Tetragonal TiGaAl from first principles

TiGaAl was built from HfGaAl (P4/nmm) by replacing Hf by Ti.

We optimised the atoms and lattice with plane-wave r2SCAN in our DFT code, keeping the symmetry. For comparison we relaxed it with PBEsol (our DFT code).

Computing times, on virtual CPUs of a shared AMD EPYC server
Method | k-points | One run
r2SCAN (our DFT code) | 10×10×6 | 41 s on 1 CPU
PBEsol (our DFT code) | 10×10×6 | 24 s on 1 CPU
r2SCAN-L (VASP) | 10×10×6 | not given
LAK (VASP) | 10×10×6 | not given
HSE06 (our DFT code) | 8×8×5 | 46 s on 4 CPUs
PBEsol+DMFT (w2dynamics) | 12×12×6 | not given
One run is the wall time to compute the 6-atom cell from scratch, at fixed geometry with those k-points, plus any analysis of its bands, orbitals and charges, which differs between methods. DMFT's k-points and times are for primitive cells, which can have fewer atoms, and one run covers its bands and all the iterations of its loop.

The plasma energy is the unscreened one, from the bands' slopes on the Fermi surface, which was sampled on a fine grid of its own, and not on the k-mesh. It is not the plasmon's energy, which is shifted by transitions between bands. Among metals that have been measured, Drude fits to optical data mostly come within 10% of such values for simple and noble metals. They are up to about 40% lower for transition metals and their compounds, and lower still for strongly correlated ones. The mean over directions is a root mean square. The resistivity is only the part that phonons cause in a perfect, ordered crystal, by the Boltzmann equation with harmonic phonons and no thermal expansion. In tests, half of 74 compounds measured 1.1 to 2 times r2SCAN's value, or 1.2 to 2.1 times PBEsol's, in part from their defects. A quarter measured more, carbides often several times as much, and a few about a third less than was computed. The mean over directions is the inverse of the mean conductivity, and is near a polycrystal's value.

The crystal is tetragonal (P4/nmm). Its primitive cell in extended XYZ format, in Å:
6
Lattice="3.7615 0 0 0 3.7615 0 0 0 6.7968" pbc="T T T"
Al 0 0 0
Al 1.881 1.881 0
Ga 1.881 0 4.832
Ga 0 1.881 1.965
Ti 1.881 0 2.236
Ti 0 1.881 4.561

Method | Formation energy (eV/atom) | Volume per atom (Å³) | Resistivity from phonons at 300 K (mean over directions), in μΩ cm | Drude plasma energy (mean over directions), in eV
r2SCAN | −0.381 | 16.03 | 31.1 | 3.38
PBEsol | −0.361 | 15.84 | 30.0 | 3.30

It has no band gap in r2SCAN, and the states at the Fermi level are mainly Ti d. It has none in HSE06 either. Dynamical mean-field theory (PBEsol+DMFT in w2dynamics; U = 3.7 eV and J = 0.57 eV on Ti d) describes the paramagnet at 600 K. Such results depend on U and J. The paramagnet is a Fermi liquid. It has a mass enhancement of 1.2 and no large unscreened d moment.

At 0 K, r2SCAN finds no imaginary vibration in a supercell of 192 atoms.